Relaxed structures: Ge3SiO8

A uniaxial stress strained Ge3SiO8 along [001]. Positive strain is tensile. Indices refer to the conventional cell of the ordered crystal (C2/m). On the tetragonal axes of the simpler crystal in which Si and Ge aren't told apart, [001] is of the type <100>. The atoms and the rest of the lattice relaxed, so that the only stress is the imposed one.

Ge3SiO8 (C2/m), relaxed in rev-vdW-DF2 (VASP):
{"group": "C2/m", "cell": {"a": 8.751, "b": 5.706, "c": 4.39, "beta": 90.19}, "sites": [["Ge", "2b", 0, 0.5, 0], ["Ge", "4f", 0.25, 0.25, 0.5], ["O", "4i", 0.1488, 0.5, 0.3138], ["O", "4i", 0.1518, 0, 0.2921], ["O", "8j", 0.0949, 0.2376, 0.8109], ["Si", "2a", 0, 0, 0]]}

Ge3SiO8 (C2/m), -0.8% uniaxial strain along [001], relaxed in r2SCAN (VASP):
{"group": "C2/m", "cell": {"a": 8.728, "b": 5.664, "c": 4.327, "beta": 90.18}, "sites": [["Ge", "2b", 0, 0.5, 0], ["Ge", "4f", 0.25, 0.25, 0.5], ["O", "4i", 0.1501, 0.5, 0.3106], ["O", "4i", 0.1524, 0, 0.29], ["O", "8j", 0.0941, 0.238, 0.8082], ["Si", "2a", 0, 0, 0]]}

Ge3SiO8 (C2/m), -0.8% uniaxial strain along [001], relaxed in PBEsol (GPAW):
{"group": "C2/m", "cell": {"a": 8.776, "b": 5.697, "c": 4.35, "beta": 90.13}, "sites": [["Ge", "2b", 0, 0.5, 0], ["Ge", "4f", 0.25, 0.25, 0.5], ["O", "4i", 0.1501, 0.5, 0.3107], ["O", "4i", 0.153, 0, 0.2898], ["O", "8j", 0.0938, 0.2381, 0.808], ["Si", "2a", 0, 0, 0]]}

Ge3SiO8 (C2/m), -0.8% uniaxial strain along [001], relaxed in rev-vdW-DF2 (VASP):
{"group": "C2/m", "cell": {"a": 8.784, "b": 5.712, "c": 4.356, "beta": 90.18}, "sites": [["Ge", "2b", 0, 0.5, 0], ["Ge", "4f", 0.25, 0.25, 0.5], ["O", "4i", 0.15, 0.5, 0.3111], ["O", "4i", 0.1527, 0, 0.2897], ["O", "8j", 0.0938, 0.2377, 0.8083], ["Si", "2a", 0, 0, 0]]}

Ge3SiO8 (C2/m), -1.6% uniaxial strain along [001], relaxed in r2SCAN (VASP):
{"group": "C2/m", "cell": {"a": 8.761, "b": 5.671, "c": 4.293, "beta": 90.18}, "sites": [["Ge", "2b", 0, 0.5, 0], ["Ge", "4f", 0.25, 0.25, 0.5], ["O", "4i", 0.1513, 0.5, 0.3081], ["O", "4i", 0.1534, 0, 0.2876], ["O", "8j", 0.093, 0.2381, 0.8056], ["Si", "2a", 0, 0, 0]]}

Ge3SiO8 (C2/m), -1.6% uniaxial strain along [001], relaxed in PBEsol (GPAW):
{"group": "C2/m", "cell": {"a": 8.811, "b": 5.703, "c": 4.315, "beta": 90.13}, "sites": [["Ge", "2b", 0, 0.5, 0], ["Ge", "4f", 0.25, 0.25, 0.5], ["O", "4i", 0.1514, 0.5, 0.3079], ["O", "4i", 0.1541, 0, 0.2871], ["O", "8j", 0.0925, 0.2381, 0.8052], ["Si", "2a", 0, 0, 0]]}

Ge3SiO8 (C2/m), -1.6% uniaxial strain along [001], relaxed in rev-vdW-DF2 (VASP):
{"group": "C2/m", "cell": {"a": 8.819, "b": 5.718, "c": 4.321, "beta": 90.18}, "sites": [["Ge", "2b", 0, 0.5, 0], ["Ge", "4f", 0.25, 0.25, 0.5], ["O", "4i", 0.1514, 0.5, 0.3082], ["O", "4i", 0.1539, 0, 0.2869], ["O", "8j", 0.0926, 0.2378, 0.8054], ["Si", "2a", 0, 0, 0]]}

Ge3SiO8 (C2/m), -2.4% uniaxial strain along [001], relaxed in r2SCAN (VASP):
{"group": "C2/m", "cell": {"a": 8.795, "b": 5.677, "c": 4.258, "beta": 90.17}, "sites": [["Ge", "2b", 0, 0.5, 0], ["Ge", "4f", 0.25, 0.25, 0.5], ["O", "4i", 0.1525, 0.5, 0.3054], ["O", "4i", 0.1543, 0, 0.285], ["O", "8j", 0.0918, 0.2381, 0.8029], ["Si", "2a", 0, 0, 0]]}

Ge3SiO8 (C2/m), -2.4% uniaxial strain along [001], relaxed in PBEsol (GPAW):
{"group": "C2/m", "cell": {"a": 8.848, "b": 5.709, "c": 4.28, "beta": 90.13}, "sites": [["Ge", "2b", 0, 0.5, 0], ["Ge", "4f", 0.25, 0.25, 0.5], ["O", "4i", 0.1529, 0.5, 0.3048], ["O", "4i", 0.1553, 0, 0.2843], ["O", "8j", 0.0912, 0.2382, 0.8021], ["Si", "2a", 0, 0, 0]]}

Ge3SiO8 (C2/m), -2.4% uniaxial strain along [001], relaxed in rev-vdW-DF2 (VASP):
{"group": "C2/m", "cell": {"a": 8.854, "b": 5.724, "c": 4.286, "beta": 90.18}, "sites": [["Ge", "2b", 0, 0.5, 0], ["Ge", "4f", 0.25, 0.25, 0.5], ["O", "4i", 0.1527, 0.5, 0.3053], ["O", "4i", 0.1549, 0, 0.2842], ["O", "8j", 0.0914, 0.2379, 0.8026], ["Si", "2a", 0, 0, 0]]}

Ge3SiO8 (C2/m), -2.4% uniaxial strain along [001], other dimensions held, relaxed in r2SCAN (VASP):
{"group": "C2/m", "cell": {"a": 8.696, "b": 5.657, "c": 4.258, "beta": 90.17}, "sites": [["Ge", "2b", 0, 0.5, 0], ["Ge", "4f", 0.25, 0.25, 0.5], ["O", "4i", 0.1512, 0.5, 0.3073], ["O", "4i", 0.1533, 0, 0.2862], ["O", "8j", 0.093, 0.2381, 0.8045], ["Si", "2a", 0, 0, 0]]}

Ge3SiO8 (C2/m), -2.4% uniaxial strain along [001], other dimensions held, relaxed in PBEsol (GPAW):
{"group": "C2/m", "cell": {"a": 8.738, "b": 5.69, "c": 4.28, "beta": 90.13}, "sites": [["Ge", "2b", 0, 0.5, 0], ["Ge", "4f", 0.25, 0.25, 0.5], ["O", "4i", 0.1514, 0.5, 0.3071], ["O", "4i", 0.1541, 0, 0.2856], ["O", "8j", 0.0925, 0.2381, 0.804], ["Si", "2a", 0, 0, 0]]}

Ge3SiO8 (C2/m), -2.4% uniaxial strain along [001], other dimensions held, relaxed in rev-vdW-DF2 (VASP):
{"group": "C2/m", "cell": {"a": 8.749, "b": 5.706, "c": 4.286, "beta": 90.18}, "sites": [["Ge", "2b", 0, 0.5, 0], ["Ge", "4f", 0.25, 0.25, 0.5], ["O", "4i", 0.1514, 0.5, 0.3073], ["O", "4i", 0.1539, 0, 0.2855], ["O", "8j", 0.0926, 0.2378, 0.8042], ["Si", "2a", 0, 0, 0]]}
